Pd2ZnNiTe8 (P-1)

This crystal was modelled from PdNiTe4 (C2/m; itself made from PdTe2 by substitution) by replacing 50% of the Ni by Zn in an ordered pattern.

PBE: plane-wave DFT (VASP), gave the structure
MACE-MPA-0: machine-learned potential, relaxed for itself

Computing times, on virtual CPUs of a shared server
Method | k-points | One run
PBE (VASP) | 6×6×5 | 3.2 min on 12 CPUs
r2SCAN (VASP) | 6×6×5 | 10 min on 16 CPUs
MACE-MPA-0 | n/a | under 1 s on 1 CPU
One run is the wall time to compute the 12-atom cell from scratch, at fixed geometry with those k-points, plus any analysis of its bands, orbitals and charges, which differs between methods.

The density of states is a broadened average over interpolated bands, and can be 20% or more from the value at the Fermi level itself. The properties listed below are for a state with no moment on Ni. The k-mesh alone can make changes of about 3% in the density of states, so its trend here is hardly resolved.

Triclinic, P-1 (No. 2), with a = 6.571 Å, b = 6.656 Å, c = 8.123 Å, α = 107.6°, β = 107.6°, γ = 104.4°
Zn 1a (0, 0, 0)
Ni 1h (1/2, 1/2, 1/2)
Pd 1e (1/2, 1/2, 0), 1b (0, 0, 1/2)
Te 2i (0.490, 0.226, 0.191), 2i (0.041, 0.308, 0.340), 2i (0.031, 0.303, 0.824), 2i (0.469, 0.214, 0.660)

At 0 K, MACE-MPA-0 finds no imaginary vibration in a supercell of 48 atoms.

Formation energy (eV/atom): PBE gives −0.238, MACE-MPA-0 gives −0.268
Volume per atom (Å³): PBE gives 24.97, MACE-MPA-0 gives 25.11
Bulk modulus (GPa): MACE-MPA-0 gives 42
Density of states within 0.4 eV of E_F (states/eV per atom): PBE gives 0.51

It has no band gap in PBE.